Orthorhombic Hf2TaAlC4 from first principles

Hf2TaAlC4 was built from Hf2ZrAlC4 (Pmmm; itself made from HfZrC2 by substitution) by replacing Zr by Ta.

How was it computed?
r2SCAN: meta-GGA DFT, gave the structure
PBEsol: plane-wave DFT, relaxed for itself

Computing times, on virtual CPUs of a shared Intel Xeon server
Method | k-points | One run
r2SCAN | 13×9×6 | 2.1 min on 1 CPU
PBEsol | 13×9×6 | 93 s on 1 CPU
r2SCAN+SOC | 13×9×6 | 3.4 min on 2 CPUs
HSE06 | 11×7×5 | 1.8 min on 4 CPUs
One run is the wall time to compute the 8-atom cell from scratch, at fixed geometry with those k-points, plus any analysis of its bands, orbitals and charges, which differs between methods.

The formation energy's elemental references include diamond-cubic C. The resistivity is only the part that phonons cause in a perfect, ordered crystal, by the Boltzmann equation with harmonic phonons and no thermal expansion. In tests, half of 74 compounds measured 1.1 to 2 times r2SCAN's value, or 1.2 to 2.1 times PBEsol's, in part from their defects. A quarter measured more, carbides often several times as much, and a few about a third less than was computed. Spin-orbit coupling is left out, and can matter with Hf or Ta: in tests with Ta, W, Re, Ir and Pt, leaving it out put the resistivity 4 to 36% low. The mean over directions is the inverse of the mean conductivity, and is near a polycrystal's value.

What does the calculation predict?
Formation energy (eV/atom): r2SCAN gives −0.648, PBEsol gives −0.534
Volume per atom (Å³): r2SCAN gives 11.57, PBEsol gives 11.37
Resistivity from phonons at 300 K (mean over directions), in μΩ cm: PBEsol gives 33.9
Bulk modulus (GPa): PBEsol gives 248

It has no band gap in r2SCAN. It has none in HSE06 either.

What is known of its stability?
At 0 K, PBEsol finds no imaginary vibration in a supercell of 192 atoms, though the machine-learned potential SevenNet-l3i5 finds a vibration that is very soft or unstable.

Where are the atoms?
The crystal is orthorhombic (Pmmm). Its primitive cell in POSCAR format:
Hf2TaAlC4
1.0
3.2111 0 0
0 4.4804 0
0 0 6.4322
C Al Ta Hf
4 1 1 2
Direct
0 0.5 0.743
0.5 0 0
0 0.5 0.257
0.5 0 0.5
0.5 0.5 0
0.5 0.5 0.5
0 0 0.7547
0 0 0.2453